Relaxed structures: TiNb2Pt

In TiNb2Pt, every Ti atom was replaced by V, Zr or Hf. Each began in the structure of TiNb2Pt, and the atoms and the lattice relaxed within its symmetry.

TiNb2Pt (P42/mmc), relaxed in LDA (VASP):
{"group": "P4_2/mmc", "cell": {"a": 5.089, "c": 5.038}, "sites": [["Nb", "4k", 0.2492, 0.5, 0.5], ["Pt", "2c", 0, 0.5, 0], ["Ti", "2e", 0, 0, 0.25]]}

VNb2Pt (P42/mmc), spin-polarized, relaxed in LDA (VASP):
{"group": "P4_2/mmc", "cell": {"a": 5.038, "c": 4.967}, "sites": [["Nb", "4k", 0.248, 0.5, 0.5], ["Pt", "2c", 0, 0.5, 0], ["V", "2e", 0, 0, 0.25]]}

ZrNb2Pt (P42/mmc), relaxed in PBEsol (our DFT code):
{"group": "P4_2/mmc", "cell": {"a": 5.204, "c": 5.23}, "sites": [["Nb", "4k", 0.2523, 0.5, 0.5], ["Pt", "2c", 0, 0.5, 0], ["Zr", "2e", 0, 0, 0.25]]}

ZrNb2Pt (P42/mmc), relaxed in LDA (VASP):
{"group": "P4_2/mmc", "cell": {"a": 5.191, "c": 5.202}, "sites": [["Nb", "4k", 0.2519, 0.5, 0.5], ["Pt", "2c", 0, 0.5, 0], ["Zr", "2e", 0, 0, 0.25]]}

HfNb2Pt (P42/mmc), relaxed in PBEsol (our DFT code):
{"group": "P4_2/mmc", "cell": {"a": 5.17, "c": 5.254}, "sites": [["Hf", "2e", 0, 0, 0.25], ["Nb", "4k", 0.2512, 0.5, 0.5], ["Pt", "2c", 0, 0.5, 0]]}

HfNb2Pt (P42/mmc), relaxed in LDA (VASP):
{"group": "P4_2/mmc", "cell": {"a": 5.156, "c": 5.215}, "sites": [["Hf", "2e", 0, 0, 0.25], ["Nb", "4k", 0.2508, 0.5, 0.5], ["Pt", "2c", 0, 0.5, 0]]}

HfNb2Pt (P42/mmc), held on the lattice of TiNb2Pt, relaxed in r2SCAN (our DFT code):
{"group": "P4_2/mmc", "cell": {"a": 5.131, "c": 5.12}, "sites": [["Hf", "2e", 0, 0, 0.25], ["Nb", "4k", 0.2513, 0.5, 0.5], ["Pt", "2c", 0, 0.5, 0]]}

HfNb2Pt (P42/mmc), held on the lattice of TiNb2Pt, relaxed in PBEsol (our DFT code):
{"group": "P4_2/mmc", "cell": {"a": 5.099, "c": 5.069}, "sites": [["Hf", "2e", 0, 0, 0.25], ["Nb", "4k", 0.2512, 0.5, 0.5], ["Pt", "2c", 0, 0.5, 0]]}

HfNb2Pt (P42/mmc), held on the lattice of TiNb2Pt, relaxed in LDA (VASP):
{"group": "P4_2/mmc", "cell": {"a": 5.089, "c": 5.038}, "sites": [["Hf", "2e", 0, 0, 0.25], ["Nb", "4k", 0.2509, 0.5, 0.5], ["Pt", "2c", 0, 0.5, 0]]}
